Relaxed structures: MoSiC2

Films of MoSiC2 with (11-20) faces were cut to different thicknesses. Each has the bulk's composition, and bare surfaces. Indices refer to the conventional cell of the ordered crystal (R3m). The in-plane lattice was held at the bulk's, and all atoms relaxed.

The (11-20) surface of MoSiC2 (R3m), 4.7 Å film, relaxed in PBE (VASP):
12
Lattice="5.8734 0.0004 0 -1.6501 5.1327 0 0 0 16.113" pbc="T T F"
C 2.696 0.049 6.39
C -0.809 2.529 6.552
Mo 3.214 1.913 6.676
Si -0.515 4.313 6.781
C 0.041 0.018 8.057
Si 0.124 1.883 8.057
C 1.897 2.697 8.057
Mo 2.128 4.744 8.057
Si -0.515 4.313 9.332
Mo 3.214 1.913 9.437
C -0.809 2.529 9.561
C 2.696 0.049 9.723

The (11-20) surface of MoSiC2 (R3m), 6.2 Å film, relaxed in PBE (VASP):
16
Lattice="5.8734 0.0004 0 -1.6501 5.1327 0 0 0 17.6695" pbc="T T F"
C 1.102 5.063 6.412
C 4.996 2.578 6.567
Mo 3.203 1.812 6.656
Si -0.512 4.34 6.802
Si 0.098 1.912 8.005
C 1.901 2.643 8.002
C 0.114 0.047 8.071
Mo 2.229 4.703 8.064
Mo 3.054 2.137 9.606
C -0.711 2.614 9.598
C 2.726 0.077 9.668
Si -0.727 4.479 9.664
Si 0.313 1.773 10.868
Mo 2.378 4.379 11.013
C 5.821 0.012 11.102
C 1.927 2.497 11.258

The (11-20) surface of MoSiC2 (R3m), 7.8 Å film, relaxed in PBE (VASP):
20
Lattice="5.8734 0.0004 0 -1.6501 5.1327 0 0 0 19.226" pbc="T T F"
C 1.108 5.08 6.374
C 5.008 2.582 6.579
Mo 3.212 1.832 6.712
Si -0.5 4.339 6.799
Si 0.095 1.921 8.033
C 1.912 2.646 8.039
Mo 2.223 4.657 7.985
C 0.093 0.049 8.053
Mo 3.142 1.946 9.613
C -0.714 2.601 9.613
Si -0.752 4.48 9.613
C 1.089 5.072 9.613
C 0.093 0.049 11.173
Si 0.095 1.921 11.193
C 1.912 2.646 11.187
Mo 2.223 4.657 11.241
Si -0.5 4.339 12.427
Mo 3.212 1.832 12.514
C 5.008 2.582 12.647
C 1.108 5.08 12.852

The (11-20) surface of MoSiC2 (R3m), 9.3 Å film, relaxed in PBE (VASP):
24
Lattice="5.8734 0.0004 0 -1.6501 5.1327 0 0 0 20.7826" pbc="T T F"
C 1.1 5.085 6.366
C 5.003 2.572 6.587
Mo 3.19 1.833 6.661
Si -0.494 4.331 6.799
Si 0.09 1.902 8.028
C 1.894 2.665 7.991
Mo 2.221 4.677 8.007
C 0.107 0.035 8.073
Mo 3.13 1.966 9.498
C -0.722 2.593 9.609
Si -0.722 4.477 9.634
C 1.138 5.08 9.677
Si 0.103 1.91 11.148
C 1.963 2.513 11.105
C 0.103 0.026 11.174
Mo 2.305 4.533 11.285
C -0.718 2.601 12.71
C 2.719 0.098 12.792
Mo 3.046 2.11 12.775
Si -0.735 4.469 12.755
Si 0.331 1.764 13.983
Mo 2.365 4.4 14.121
C 5.828 0.005 14.196
C 1.925 2.519 14.416
